Tetragonal Ti4MnTe4 from first principles

Ti4MnTe4 was derived from Ti5Te4 (I4/m) by replacing 20% of the Ti by Mn in an ordered pattern.

VASP relaxed the cell in PBEsol, with PBE PAW potentials (Ti_sv, Mn_pv, Te), a 500 eV cutoff, Gaussian smearing of 0.1 eV. A copy was also relaxed with the machine-learned potential MACE-MPA-0.

Computing times, on virtual CPUs of a shared Intel Xeon server
Method | k-points | One run
PBEsol (VASP) | 9×9×9 | not given
r2SCAN (VASP) | 9×9×9 | not given
MACE-MPA-0 | n/a | under 1 s on 1 CPU
PBEsol+DMFT (w2dynamics) | 10×10×10 | 15 min on 16 CPUs
One run is the wall time to compute the 9-atom cell from scratch, at fixed geometry with those k-points, plus any analysis of its bands, orbitals and charges, which differs between methods. DMFT's k-points and times are for primitive cells, which can have fewer atoms, and one run covers its bands and all the iterations of its loop.

The formation energy's elemental references include antiferromagnetic fcc Mn. The density of states is a broadened average over interpolated bands, and can be 20% or more from the value at the Fermi level itself. The spins were started parallel, and another order may lie lower.

Formation energy (eV/atom): PBEsol gives −0.650, MACE-MPA-0 gives −0.627
Spin moment per atom (μB): PBEsol gives 0.18
Volume per atom (Å³): PBEsol gives 20.28, MACE-MPA-0 gives 21.54
Bulk modulus (GPa): MACE-MPA-0 gives 57
Density of states within 0.4 eV of E_F (states/eV per atom): PBEsol gives 0.76

It has no band gap in PBEsol, and the states at the Fermi level are mainly Ti d and Mn d. Dynamical mean-field theory (PBEsol+DMFT in w2dynamics; U = 6 eV and J = 0.76 eV on Mn d; U = 3.7 eV and J = 0.57 eV on Ti d; a static U of 2 eV on Te p) describes the paramagnet at 600 K. Such results depend on U and J, and some true Mott insulators stay metals. The paramagnet is a bad metal, in which d electrons of Mn scatter too strongly to form quasiparticles, so it has no mass enhancement. It has unscreened d moments of up to 2.3 μB.

At 0 K, MACE-MPA-0 finds no imaginary vibration in a supercell of 18 atoms. Its PBEsol energy of mixing from Ti5Te4 and Mn5Te4 in the I4/m structure is −41 meV/atom.

The crystal is tetragonal (I4/m). Its primitive cell in POSCAR format:
Ti4MnTe4
1.0
0 0 -3.7657
4.9224 -4.9224 -1.8828
-4.9224 -4.9224 1.8828
Mn Ti Te
1 4 4
Direct
0 0 0
0.6114 0.0666 0.2895
0.3886 0.9334 0.7105
0.6781 0.7105 0.0666
0.3219 0.2895 0.9334
0.7198 0.2181 0.6576
0.2802 0.7819 0.3424
0.9379 0.3424 0.2181
0.0621 0.6576 0.7819